Relaxed structures: Ga2Al2PSb3

In Ga2Al2PSb3, every Sb atom was replaced by N or Bi. Each began in the structure of Ga2Al2PSb3, and the atoms and the lattice relaxed within its symmetry.

Ga2Al2PSb3 (R3m), relaxed in r2SCAN (our DFT code):
{"group": "R3m", "cell": {"a": 4.242, "c": 41.537}, "sites": [["Al", "3a", 0, 0, 0.2551], ["Al", "3a", 0, 0, 0.7485], ["Ga", "3a", 0, 0, 0.5019], ["Ga", "3a", 0, 0, 0.9951], ["P", "3a", 0, 0, 0.3122], ["Sb", "3a", 0, 0, 0.059], ["Sb", "3a", 0, 0, 0.5655], ["Sb", "3a", 0, 0, 0.8127]]}

Ga2Al2PSb3 (R3m), relaxed in LDA (CP2K):
{"group": "R3m", "cell": {"a": 4.191, "c": 41.046}, "sites": [["Al", "3a", 0, 0, 0.2516], ["Al", "3a", 0, 0, 0.7449], ["Ga", "3a", 0, 0, 0.005], ["Ga", "3a", 0, 0, 0.4981], ["P", "3a", 0, 0, 0.6877], ["Sb", "3a", 0, 0, 0.1873], ["Sb", "3a", 0, 0, 0.4345], ["Sb", "3a", 0, 0, 0.941]]}

Ga2Al2PN3 (R3m), relaxed in LDA (CP2K):
{"group": "R3m", "cell": {"a": 3.251, "c": 32.908}, "sites": [["Al", "3a", 0, 0, 0.239], ["Al", "3a", 0, 0, 0.7539], ["Ga", "3a", 0, 0, 0.012], ["Ga", "3a", 0, 0, 0.4964], ["N", "3a", 0, 0, 0.0711], ["N", "3a", 0, 0, 0.5563], ["N", "3a", 0, 0, 0.811], ["P", "3a", 0, 0, 0.3103]]}

Ga2Al2PBi3 (R3m), relaxed in PBEsol (our DFT code):
{"group": "R3m", "cell": {"a": 4.331, "c": 42.574}, "sites": [["Al", "3a", 0, 0, 0.2522], ["Al", "3a", 0, 0, 0.7427], ["Bi", "3a", 0, 0, 0.1876], ["Bi", "3a", 0, 0, 0.4336], ["Bi", "3a", 0, 0, 0.9424], ["Ga", "3a", 0, 0, 0.007], ["Ga", "3a", 0, 0, 0.4972], ["P", "3a", 0, 0, 0.6873]]}

Ga2Al2PBi3 (R3m), relaxed in LDA (CP2K):
{"group": "R3m", "cell": {"a": 4.286, "c": 42.018}, "sites": [["Al", "3a", 0, 0, 0.2522], ["Al", "3a", 0, 0, 0.7433], ["Bi", "3a", 0, 0, 0.1876], ["Bi", "3a", 0, 0, 0.4336], ["Bi", "3a", 0, 0, 0.942], ["Ga", "3a", 0, 0, 0.0065], ["Ga", "3a", 0, 0, 0.4974], ["P", "3a", 0, 0, 0.6876]]}

Ga2Al2PBi3 (R3m), held on the lattice of Ga2Al2PSb3, relaxed in r2SCAN (our DFT code):
{"group": "R3m", "cell": {"a": 4.242, "c": 41.537}, "sites": [["Al", "3a", 0, 0, 0.2568], ["Al", "3a", 0, 0, 0.7479], ["Bi", "3a", 0, 0, 0.0578], ["Bi", "3a", 0, 0, 0.5663], ["Bi", "3a", 0, 0, 0.8124], ["Ga", "3a", 0, 0, 0.5026], ["Ga", "3a", 0, 0, 0.9934], ["P", "3a", 0, 0, 0.3128]]}

Ga2Al2PBi3 (R3m), held on the lattice of Ga2Al2PSb3, relaxed in PBEsol (our DFT code):
{"group": "R3m", "cell": {"a": 4.226, "c": 41.428}, "sites": [["Al", "3a", 0, 0, 0.2523], ["Al", "3a", 0, 0, 0.7425], ["Bi", "3a", 0, 0, 0.1878], ["Bi", "3a", 0, 0, 0.4335], ["Bi", "3a", 0, 0, 0.9427], ["Ga", "3a", 0, 0, 0.0074], ["Ga", "3a", 0, 0, 0.4972], ["P", "3a", 0, 0, 0.6866]]}

Ga2Al2PBi3 (R3m), held on the lattice of Ga2Al2PSb3, relaxed in LDA (CP2K):
{"group": "R3m", "cell": {"a": 4.191, "c": 41.048}, "sites": [["Al", "3a", 0, 0, 0.2568], ["Al", "3a", 0, 0, 0.7478], ["Bi", "3a", 0, 0, 0.0578], ["Bi", "3a", 0, 0, 0.5664], ["Bi", "3a", 0, 0, 0.8123], ["Ga", "3a", 0, 0, 0.5026], ["Ga", "3a", 0, 0, 0.9933], ["P", "3a", 0, 0, 0.313]]}
